Crystal record: Sc2TiAlO6 (P4/mmm)

This crystal was derived from La2FeAlO6 (P4/mmm; itself made from LaAlO3 by substitution) by replacing Fe by Ti, then replacing La by Sc.

The geometry is from PBE (420 eV cutoff) under symmetry constraints. Values from the machine-learned potential MACE-MPA-0 follow a separate relaxation.

Computing times, on virtual CPUs of a shared Intel Xeon (Granite Rapids) server
Method | k-points | One run
PBE | 8×8×4 | 41 s on 1 CPU
r2SCAN | 8×8×4 | 23 s on 1 CPU
MACE-MPA-0 | n/a | under 1 s on 1 CPU
One run is the wall time to compute the 10-atom cell from scratch, at fixed geometry with those k-points, plus any analysis of its bands, orbitals and charges, which differs between methods.

A machine-learned potential finds that this structure, once disturbed, distorts and gains at least 354 meV per atom. The density of states is a broadened average over interpolated bands, and can be 20% or more from the value at the Fermi level itself.

The crystal is tetragonal (P4/mmm). Its primitive cell in JSON:
{"lattice_angstrom": [[3.7599, 0.0, 0.0], [0.0, 3.7599, 0.0], [0.0, 0.0, 7.4914]], "species": ["O", "O", "O", "O", "O", "O", "Al", "Ti", "Sc", "Sc"], "fractional": [[0.5, 0.0, 0.0], [0.0, 0.5, 0.0], [0.0, 0.0, 0.2587], [0.5, 0.0, 0.5], [0.0, 0.5, 0.5], [0.0, 0.0, 0.7413], [0.0, 0.0, 0.5], [0.0, 0.0, 0.0], [0.5, 0.5, 0.2834], [0.5, 0.5, 0.7166]]}

At 0 K, PBE finds it unstable, with imaginary vibration at the zone centre (down to 201i cm⁻¹).

Property | Method and value
Formation energy (eV/atom) | PBE gives −2.755, MACE-MPA-0 gives −2.938
Volume per atom (Å³) | PBE gives 10.59, MACE-MPA-0 gives 10.71
Density of states at E_F (states/eV per atom) | PBE gives 0.35
Highest phonon at Γ (cm⁻¹) | PBE gives 788, MACE-MPA-0 gives 734

It has no band gap in PBE, and the states at the Fermi level are mainly Sc d.